Crystal record: Hf2Ni3 (Cmce)

This crystal was modelled from Sc2Ni3 (Cmce) by replacing Sc by Zr, then replacing Zr by Hf.

How was it computed?
Structure relaxed by r2SCAN in our DFT code. Also run on that structure: LDA (VASP). Relaxed separately: the hybrid HSE06 (our DFT code) and the machine-learned potential PET-OMat-S.

Computing times, on virtual CPUs of a shared AMD EPYC server
Method | k-points | One run
r2SCAN (our DFT code) | 7×7×4 | 79 s on 1 CPU
r2SCAN (VASP) | 7×7×4 | not given
LDA (VASP) | 7×7×4 | not given
r2SCAN+rVV10 (our DFT code) | 7×7×4 | 48 s on 1 CPU
HSE06 (our DFT code) | 7×7×4 | 66 s on 8 CPUs
PET-OMat-S | n/a | under 1 s on 1 CPU
One run is the wall time to compute the 10-atom cell from scratch, at fixed geometry with those k-points, plus any analysis of its bands, orbitals and charges, which differs between methods.

The properties listed below are for a state with no moment on Ni. HSE06 tends to make a metal's bands too wide and its moments too large, so a GGA is often nearer to measurement. The density of states is a broadened average over interpolated bands, and can be 20% or more from the value at the Fermi level itself.

Where are the atoms?
The crystal is orthorhombic (Cmce). Its primitive cell in extended XYZ format, in Å:
10
Lattice="2.4651 -4.2372 0 2.4651 4.2372 0 0 0 7.092" pbc="T T T"
Hf 2.465 1.357 6.405
Hf 2.465 -1.357 0.687
Hf 2.465 2.881 2.859
Hf 2.465 -2.881 4.233
Ni 2.465 0 3.546
Ni 0 0 0
Ni 1.233 -0.865 5.319
Ni 3.698 0.865 1.773
Ni 1.233 0.865 1.773
Ni 3.698 -0.865 5.319

What does the calculation predict?
Formation energy (eV/atom): r2SCAN gives −0.398, HSE06 gives −0.332, PET-OMat-S gives −0.435
Volume per atom (Å³): r2SCAN gives 14.82, HSE06 gives 14.92, PET-OMat-S gives 15.03
Bulk modulus (GPa): PET-OMat-S gives 162
Density of states within 0.4 eV of E_F (states/eV per atom): r2SCAN gives 0.87, HSE06 gives 0.67, LDA gives 0.94

It has no band gap in r2SCAN, and the states at the Fermi level are mainly Hf d and Ni d. It has none in HSE06 either.

What is known of its stability?
At 0 K, PET-OMat-S finds no imaginary vibration in a supercell of 80 atoms.